Crystal record: Sr3Ga2SnGe (Imm2)

Sr3Ga2SnGe was derived from Sr3Al2SnGe (Imm2) by replacing Al by Ga.

Method
Structure relaxed by r2SCAN in the program VASP. Relaxed separately: PBEsol (VASP) and the machine-learned potential PET-OMat-S.

Computing times, on virtual CPUs of a shared Intel Xeon server
Method | k-points | One run
r2SCAN (VASP) | 9×9×9 | 4.6 min on 16 CPUs
PBEsol (VASP) | 9×9×9 | 1.8 min on 12 CPUs
PET-OMat-S | n/a | under 1 s on 1 CPU
One run is the wall time to compute the 7-atom cell from scratch, at fixed geometry with those k-points, plus any analysis of its bands, orbitals and charges, which differs between methods.

The density of states is a broadened average over interpolated bands, and can be 20% or more from the value at the Fermi level itself.

Structure
data_Sr3Ga2SnGe
_symmetry_space_group_name_H-M 'Imm2'
_symmetry_Int_Tables_number 44
_cell_length_a 4.341
_cell_length_b 4.875
_cell_length_c 19.358
_cell_angle_alpha 90
_cell_angle_beta 90
_cell_angle_gamma 90
loop_
_atom_site_label
_atom_site_fract_x
_atom_site_fract_y
_atom_site_fract_z
Ga1 0.5 0 0.3846
Ga2 0.5 0 0.2595
Ge1 0 0 0.4581
Sr1 0 0 0.9979
Sr2 0 0 0.634
Sr3 0 0.5 0.3212
Sn1 0 0 0.1788

Properties
Property | r2SCAN | PBEsol | PET-OMat-S
Formation energy (eV/atom) | −0.699 | −0.621 | −0.579
Volume per atom (Å³) | 29.26 | 28.39 | 29.86
Bulk modulus (GPa) | n/a | n/a | 36
Density of states at E_F (states/eV per atom) | 0.26 | 0.29 | n/a

It has no band gap in r2SCAN.

Stability
At 0 K, PET-OMat-S finds no imaginary vibration in a supercell of 56 atoms.